Crystal record: FeCo2NiB4 (Pm)

The starting structure is that of FeB (Pnma), with 1/2 of the Fe replaced by Co and 1/4 of the Fe replaced by Ni in one ordered arrangement.

Structure relaxed by PBEsol in the program Quantum ESPRESSO. Relaxed separately: the machine-learned potential PET-OMat-S.

Computing times, on virtual CPUs of a shared server
Method | k-points | One run
PBEsol (Quantum ESPRESSO) | 10×13×8 | 2.4 min on 8 CPUs
r2SCAN (GPAW) | 10×13×8 | not given
PET-OMat-S | n/a | under 1 s on 1 CPU
One run is the wall time to compute the 8-atom cell from scratch, at fixed geometry with those k-points, plus any analysis of its bands, orbitals and charges, which differs between methods.

The density of states is a broadened average over interpolated bands, and can be 20% or more from the value at the Fermi level itself. The orbitals' densities at the program's own Fermi level add up to more than the PBEsol density of states. Two such values in three are over 10% too low, and some by half. The properties listed below are for a state with no moment on Co, Fe or Ni.

The crystal is monoclinic (Pm). Its primitive cell in extended XYZ format, in Å:
8
Lattice="0 3.9015 0.0018 -3.0483 0 0 0 0.0874 5.1041" pbc="T T T"
B -1.524 3.444 0.209
B 0 0.574 4.952
B 0 1.495 2.367
B -1.524 2.485 2.68
Fe 0 3.423 1.646
Co -1.524 1.474 0.915
Co -1.524 0.55 3.445
Ni 0 2.511 4.208

Property | PBEsol | PET-OMat-S
Formation energy (eV/atom) | −0.430 | −0.341
Volume per atom (Å³) | 7.59 | 7.83
Bulk modulus (GPa) | n/a | 282
Density of states at E_F (states/eV per atom) | 0.23 | n/a

It has no band gap in PBEsol, and the states at the Fermi level are mainly Fe d and Co d.

At 0 K, PET-OMat-S finds no imaginary vibration in a supercell of 64 atoms.